Relaxed structures: Al2Te2ClBr

One point defect at a time was put into Al2Te2ClBr: Al vacancy (next to 1 Br); Cl vacancy; Br interstitial. The perfect cell has 36 atoms. Its lattice was held, and the atoms relaxed.

Al2Te2ClBr (Cm), relaxed in r2SCAN+D3(BJ):
{"group": "Cm", "cell": {"a": 15.094, "b": 4.057, "c": 6.306, "beta": 92.3}, "sites": [["Al", "2a", 0.0085, 0, 0.0267], ["Al", "2a", 0.3407, 0, 0.108], ["Br", "2a", 0.1175, 0, 0.7897], ["Cl", "2a", 0.2396, 0, 0.3293], ["Te", "2a", 0.0029, 0.5, 0.2958], ["Te", "2a", 0.3466, 0.5, 0.839]]}

A neutral Al vacancy (next to 1 Br) in Al2Te2ClBr (Cm), 36-atom cell, relaxed in r2SCAN+D3(BJ):
35
Lattice="7.1528 6.0861 6.461 -7.1528 6.0861 -6.461 -7.9372 6.0861 6.1266" pbc="T T T"
Br -5.549 6.086 -1.511
Br -5.556 10.22 -1.487
Te -9.688 10.139 -1.316
Te -2.197 4.049 -0.99
Te -2.197 8.123 -0.99
Al -7.318 6.086 -0.099
Al -7.33 10.167 -0.065
Al 0.162 3.956 0.268
Al 0.162 8.216 0.268
Al -9.881 8.12 0.398
Al -9.915 12.172 0.372
Al -2.405 6.086 0.691
Al -2.391 2.075 0.781
Al -2.391 10.097 0.781
Te -7.484 8.125 1.585
Cl -11.627 12.172 1.59
Te -7.571 12.172 1.654
Te -0.046 6.086 1.927
Te -0.11 2.023 2.014
Cl -4.042 6.086 2.034
Te -0.11 10.149 2.014
Cl -4.118 10.155 2.001
Cl -4.118 14.19 2.001
Br -6.048 10.061 4.921
Br -6.048 14.283 4.921
Br 1.597 8.038 4.974
Te -2.535 8.119 5.145
Te -2.56 12.172 5.171
Te 4.621 6.086 5.495
Al -0.177 8.091 6.396
Al -2.729 10.138 6.859
Te -0.331 10.134 8.046
Cl -4.303 10.132 8.262
Cl -4.303 14.212 8.262
Br -0.832 12.172 11.2

A neutral Al vacancy (next to 1 Br) in Al2Te2ClBr (Cm), 36-atom cell, relaxed in rVV10:
35
Lattice="7.1242 6.1561 6.3276 -7.1242 6.1561 -6.3276 -7.9807 6.1561 6.0834" pbc="T T T"
Te -7.242 8.172 -4.286
Br -5.494 6.156 -1.477
Br -5.516 10.354 -1.461
Te -9.689 10.251 -1.311
Te -2.204 4.096 -1.009
Te -2.204 8.216 -1.009
Al -7.293 6.156 -0.045
Al -7.314 10.29 -0.005
Al 0.182 3.993 0.285
Al 0.182 8.319 0.285
Al -9.905 8.218 0.439
Al -9.97 12.312 0.394
Al -2.439 6.156 0.696
Al -2.423 2.084 0.77
Al -2.423 10.228 0.77
Cl -11.736 12.312 1.578
Te -7.476 8.221 1.662
Te -7.61 12.312 1.742
Te -0.048 6.156 1.955
Cl -4.161 10.281 2.022
Te -0.118 10.297 2.041
Cl -4.161 14.344 2.022
Cl -4.089 6.156 2.072
Br 1.608 8.114 4.867
Br -6.052 10.173 4.863
Br -6.052 14.452 4.863
Te -2.565 8.217 5.017
Te -2.597 12.312 5.06
Te 4.56 6.156 5.31
Al -0.19 8.179 6.322
Al -2.781 10.25 6.767
Te -0.351 10.247 7.99
Cl -4.367 10.228 8.196
Cl -4.367 14.396 8.196
Br -0.857 12.312 11.055

A neutral Cl vacancy in Al2Te2ClBr (Cm), 36-atom cell, spin-polarized, relaxed in r2SCAN+D3(BJ):
35
Lattice="7.1528 6.0861 6.461 -7.1528 6.0861 -6.461 -7.9372 6.0861 6.1266" pbc="T T T"
Al -7.054 6.086 -6.246
Br -5.664 6.086 -1.516
Br -5.684 10.178 -1.443
Te -9.765 10.141 -1.258
Te -2.257 4.064 -1.062
Te -2.257 8.109 -1.062
Al -7.401 6.086 -0.048
Al -7.429 10.173 0.011
Al 0.112 4.057 0.177
Al 0.112 8.115 0.177
Al -9.962 8.123 0.428
Al -10.106 12.172 0.496
Al -2.472 2.025 0.614
Al -2.454 6.086 0.638
Al -2.472 10.147 0.614
Te -7.585 8.101 1.661
Te -7.633 12.172 1.722
Te -0.114 2.043 1.885
Te -0.077 6.086 1.868
Te -0.114 10.13 1.885
Cl -4.076 6.086 1.985
Cl -4.082 10.162 1.971
Br -6.087 10.128 4.854
Br -6.087 14.217 4.854
Br -6.006 6.086 5.005
Br 1.469 8.08 5.018
Te -2.612 8.117 5.203
Te -2.635 12.172 5.208
Te 4.923 6.086 5.38
Al -0.277 8.086 6.472
Al -2.809 10.135 6.889
Te -0.432 10.158 8.122
Cl -4.415 10.098 8.263
Cl -4.415 14.246 8.263
Cl 3.071 8.097 8.432

A neutral Cl vacancy in Al2Te2ClBr (Cm), 36-atom cell, spin-polarized, relaxed in rVV10:
35
Lattice="7.1242 6.1561 6.3276 -7.1242 6.1561 -6.3276 -7.9807 6.1561 6.0834" pbc="T T T"
Al -7.013 6.156 -6.09
Br -5.616 6.156 -1.511
Br -5.656 10.305 -1.413
Te -9.775 10.255 -1.24
Te -2.264 4.114 -1.1
Te -2.264 8.198 -1.1
Al -7.376 6.156 -0.009
Al -7.421 10.298 0.077
Al 0.131 4.103 0.185
Al 0.131 8.209 0.185
Al -9.991 8.213 0.465
Al -2.509 2.049 0.597
Al -2.487 6.156 0.63
Al -2.509 10.263 0.597
Al -10.19 12.312 0.551
Te -7.584 8.186 1.735
Te -7.649 12.312 1.82
Te -0.131 2.072 1.923
Te -0.083 6.156 1.899
Te -0.131 10.241 1.923
Cl -4.125 6.156 1.999
Cl -4.129 10.281 1.984
Br -6.085 10.235 4.797
Br -6.085 14.389 4.797
Br 1.468 8.163 4.915
Br -5.995 6.156 4.978
Te -2.65 8.213 5.088
Te -2.671 12.312 5.084
Te 4.896 6.156 5.208
Al -0.297 8.17 6.405
Al -2.866 10.256 6.793
Te -0.46 10.282 8.062
Cl -4.486 10.219 8.195
Cl -4.486 14.405 8.195
Cl 2.995 8.187 8.312

A neutral Br interstitial in Al2Te2ClBr (Cm), 36-atom cell, relaxed in r2SCAN+D3(BJ):
37
Lattice="7.1528 6.0861 6.461 -7.1528 6.0861 -6.461 -7.9372 6.0861 6.1266" pbc="T T T"
Al -7.137 6.221 -6.283
Br -5.555 6.174 -1.57
Br -5.703 10.214 -1.593
Te -9.859 10.232 -1.434
Te -2.353 8.214 -0.991
Te -2.382 4.197 -0.766
Al -7.345 6.13 -0.182
Al -7.472 10.208 -0.19
Al 0.031 8.229 0.193
Al 0.027 4.185 0.345
Al -10.132 8.366 0.538
Al -2.528 10.273 0.653
Al -10.108 11.804 0.708
Al -2.56 2.09 0.782
Al -2.541 6.284 0.808
Br -11.777 13.153 1.403
Te -7.645 8.166 1.505
Te -7.626 12.28 1.48
Te -0.135 10.273 1.868
Te -0.178 2.096 1.966
Te -0.153 6.265 1.978
Cl -10.659 10.098 2.037
Cl -4.183 10.279 1.963
Cl -4.197 6.368 2.107
Cl -4.207 14.172 2.092
Br -6.289 6.196 4.741
Br -6.279 14.329 4.75
Br 1.571 8.198 4.892
Te -2.547 8.435 5.014
Br -6.19 10.264 4.997
Te -2.521 12.192 5.071
Te 4.786 6.239 5.453
Al -0.25 8.263 6.246
Al -2.717 10.267 6.898
Cl -4.663 13.419 7.764
Te -0.293 10.23 8.024
Cl -4.197 10.303 8.391

A neutral Br interstitial in Al2Te2ClBr (Cm), 36-atom cell, relaxed in rVV10:
37
Lattice="7.1242 6.1561 6.3276 -7.1242 6.1561 -6.3276 -7.9807 6.1561 6.0834" pbc="T T T"
Al -7.076 6.286 -6.136
Br -5.534 6.257 -1.511
Br -5.651 10.328 -1.531
Te -9.838 10.359 -1.447
Te -2.324 8.312 -1.027
Te -2.354 4.249 -0.82
Al -7.353 6.216 -0.101
Al -7.459 10.327 -0.119
Al 0.072 8.329 0.22
Al 0.073 4.233 0.346
Al -10.198 8.434 0.55
Al -2.552 10.392 0.644
Al -10.159 11.969 0.71
Al -2.578 2.119 0.754
Al -2.551 6.352 0.788
Br -11.803 13.366 1.489
Te -7.699 8.278 1.614
Te -7.658 12.41 1.587
Te -0.143 10.394 1.921
Te -0.179 2.124 1.993
Te -0.146 6.328 2.013
Cl -10.872 10.227 1.966
Cl -4.232 10.397 1.967
Cl -4.237 6.449 2.091
Cl -4.248 14.336 2.078
Br -6.268 6.238 4.696
Br -6.237 14.511 4.727
Br 1.576 8.296 4.809
Te -2.586 8.502 4.898
Br -6.167 10.379 4.922
Te -2.572 12.345 4.954
Te 4.773 6.307 5.28
Al -0.274 8.349 6.187
Al -2.8 10.376 6.795
Cl -4.705 13.505 7.759
Te -0.356 10.348 7.98
Cl -4.289 10.411 8.317
